Relaxed structures: MgCl2

In strained MgCl2, one Cl atom in 36 was replaced by S or Se. All runs used one cell of 54 atoms, in which the atoms and the lattice normal to the strained plane relaxed.

S substituting for Cl in MgCl2 (P-3m1), under +1% of biaxial strain in the (0001) plane, 1 in 36, spin-polarized, relaxed in rVV10:
{"group": "R3m", "cell": {"a": 11.08, "c": 34.379}, "sites": [["Cl", "3a", 0, 0, 0.095], ["Cl", "3a", 0, 0, 0.2617], ["Cl", "3a", 0, 0, 0.4284], ["Cl", "3a", 0, 0, 0.595], ["Cl", "3a", 0, 0, 0.7619], ["Cl", "9b", 0.2213, 0.1106, 0.0153], ["Cl", "9b", 0.2216, 0.1108, 0.85], ["Cl", "9b", 0.222, 0.111, 0.6825], ["Cl", "9b", 0.222, 0.111, 0.1825], ["Cl", "9b", 0.2221, 0.111, 0.5155], ["Cl", "9b", 0.2222, 0.1111, 0.3491], ["Cl", "18c", 0.0005, 0.3335, 0.7617], ["Cl", "18c", 0.0045, 0.3341, 0.2623], ["Mg", "9b", 0.1041, 0.552, 0.5574], ["Mg", "9b", 0.1107, 0.5554, 0.8887], ["Mg", "9b", 0.1109, 0.2218, 0.7221], ["Mg", "9b", 0.111, 0.5555, 0.722], ["Mg", "9b", 0.1111, 0.5556, 0.0554], ["Mg", "9b", 0.1111, 0.2222, 0.5554], ["S", "3a", 0, 0, 0.926]]}

Se substituting for Cl in MgCl2 (P-3m1), under +1% of biaxial strain in the (0001) plane, 1 in 36, spin-polarized, relaxed in rVV10:
{"group": "R3m", "cell": {"a": 11.08, "c": 34.456}, "sites": [["Cl", "3a", 0, 0, 0.0949], ["Cl", "3a", 0, 0, 0.2612], ["Cl", "3a", 0, 0, 0.4282], ["Cl", "3a", 0, 0, 0.5947], ["Cl", "3a", 0, 0, 0.7621], ["Cl", "9b", 0.2209, 0.1105, 0.8504], ["Cl", "9b", 0.2215, 0.1107, 0.182], ["Cl", "9b", 0.2217, 0.1108, 0.0156], ["Cl", "9b", 0.2217, 0.1108, 0.5152], ["Cl", "9b", 0.2217, 0.1109, 0.6826], ["Cl", "9b", 0.2221, 0.4442, 0.0157], ["Cl", "18c", 0, 0.3335, 0.4283], ["Cl", "18c", 0.0063, 0.3341, 0.262], ["Mg", "9b", 0.101, 0.5505, 0.5571], ["Mg", "9b", 0.1105, 0.5552, 0.8883], ["Mg", "9b", 0.1107, 0.5553, 0.7222], ["Mg", "9b", 0.1108, 0.2215, 0.7223], ["Mg", "9b", 0.111, 0.222, 0.5553], ["Mg", "9b", 0.1111, 0.2222, 0.3886], ["Se", "3a", 0, 0, 0.9308]]}
